Crystal record: ScZnRhO4 (Imma)

The starting structure is a calculated one from the Alexandria database (agm005062318).

r2SCAN: meta-GGA DFT (our DFT code), gave the structure
G0W0@PBE: many-body GW (VASP), at the r2SCAN geometry
PBEsol: plane-wave DFT (our DFT code), relaxed for itself

Computing times, on virtual CPUs of a shared AMD EPYC server
Method | k-points | One run
r2SCAN (our DFT code) | 6×6×6 | 60 s on 1 CPU
PBEsol (our DFT code) | 6×6×6 | 36 s on 1 CPU
r2SCAN+D3(BJ) (our DFT code) | 6×6×6 | 37 s on 1 CPU
HISS (our DFT code) | 3×3×3 | 59 s on 1 CPU
HSE06 (VASP) | 3×3×3 | not given
G0W0@PBE (VASP) | 4×4×4 | not given
evGW0@r2SCAN (VASP) | 2×2×2 | not given
One run is the wall time to compute the 14-atom cell from scratch, at fixed geometry with those k-points, plus any analysis of its bands, orbitals and charges, which differs between methods.

The G0W0@PBE gap is rough, as its basis and k-mesh aren't fully converged.

The crystal is orthorhombic, Imma (No. 74), with a = 6.128 Å, b = 6.156 Å, c = 8.406 Å. Its sites are O 8h (0, 0.024, 0.251), 8i (0.230, 1/4, 0.004); Sc 4a (0, 0, 0); Zn 4e (0, 1/4, 0.617); Rh 4c (1/4, 1/4, 1/4). Sc has 6 O at 2.09 to 2.12 Å; Zn has 4 O at 1.94 to 2.02 Å; Rh has 6 O at 2.07 Å.

At 0 K, r2SCAN finds no imaginary vibration at the zone centre.

Property | r2SCAN | G0W0@PBE | PBEsol
Band gap (eV) | 1.16 | 1.84 | 0.64
Formation energy (eV/atom) | −2.183 | n/a | −1.994
Volume per atom (Å³) | 11.32 | n/a | 11.17
Bulk modulus (GPa) | n/a | n/a | 177
Harmonic-mean electron mass (m_e) | 0.592 | n/a | 0.574
Harmonic-mean hole mass (m_e) | 1.87 | n/a | 1.81

In r2SCAN the gap is direct; the valence edge is mainly Rh d and O p. The self-consistent evGW0@r2SCAN in the program VASP gives a band gap of 2.48 eV. The hybrid HISS in our DFT code disagrees on the band gap, giving 3.74 eV. The hybrid HSE06 in the program VASP disagrees on the band gap, giving 2.65 eV.